Computed properties of In2Al3As5 (C2)

The starting structure is that of AlAs (F-43m), with 2/5 of the Al replaced by In in one ordered arrangement.

Structure relaxed by PBE in our DFT code. Also run on that structure: the hybrid HSE06@PBE (GPAW) and r2SCAN (our DFT code). Relaxed separately: the machine-learned potential SevenNet-l3i5+D3(BJ).

Computing times, on virtual CPUs of a shared Intel Xeon (Granite Rapids) server
Method | k-points | One run
PBE (our DFT code) | 5×5×4 | 3.2 min on 1 CPU
r2SCAN (our DFT code) | 5×5×4 | 1.7 min on 1 CPU
HSE06@PBE (GPAW) | 3×3×2 | not given
SevenNet-l3i5+D3(BJ) | n/a | under 1 s on 1 CPU
One run is the wall time to compute the 10-atom cell from scratch, at fixed geometry with those k-points, plus any analysis of its bands, orbitals and charges, which differs between methods.

The crystal is monoclinic (C2). Its primitive cell in fractional coordinates:
a, b, c = 7.23, 7.23, 9.333 Å; α, β, γ = 130.31°, 130.31°, 48.2°
Al 0.8028 0.6025 0.5983
Al 0.5986 0.4014 0
Al 0.3975 0.1972 0.4017
As 0.3832 0.6168 0.5
As 0.1534 0.4536 0.8881
As 0.9438 0.2759 0.3033
As 0.7241 0.0562 0.6967
As 0.5464 0.8466 0.1119
In 0.1961 0.9959 0.7963
In 0.0041 0.8039 0.2037

Al has 4 As at 2.48 to 2.50 Å; In has 4 As at 2.66 to 2.67 Å.

Band gap (eV): PBE gives 0.81, HSE06@PBE gives 1.48, r2SCAN gives 1.33
Formation energy (eV/atom): PBE gives −0.386, SevenNet-l3i5+D3(BJ) gives −0.332
Volume per atom (Å³): PBE gives 25.66, SevenNet-l3i5+D3(BJ) gives 25.04
Bulk modulus (GPa): SevenNet-l3i5+D3(BJ) gives 62
Harmonic-mean electron mass (m_e): PBE gives 0.058, r2SCAN gives 0.085
Harmonic-mean hole mass (m_e): PBE gives 0.16, r2SCAN gives 0.19

In PBE the gap is direct; the valence edge is mainly As p; the conduction edge is mainly As s, Al s and In s. The tight-binding model GFN1-xTB has no result, as it failed a test of convergence.

At 0 K, SevenNet-l3i5+D3(BJ) finds no imaginary vibration in a supercell of 40 atoms.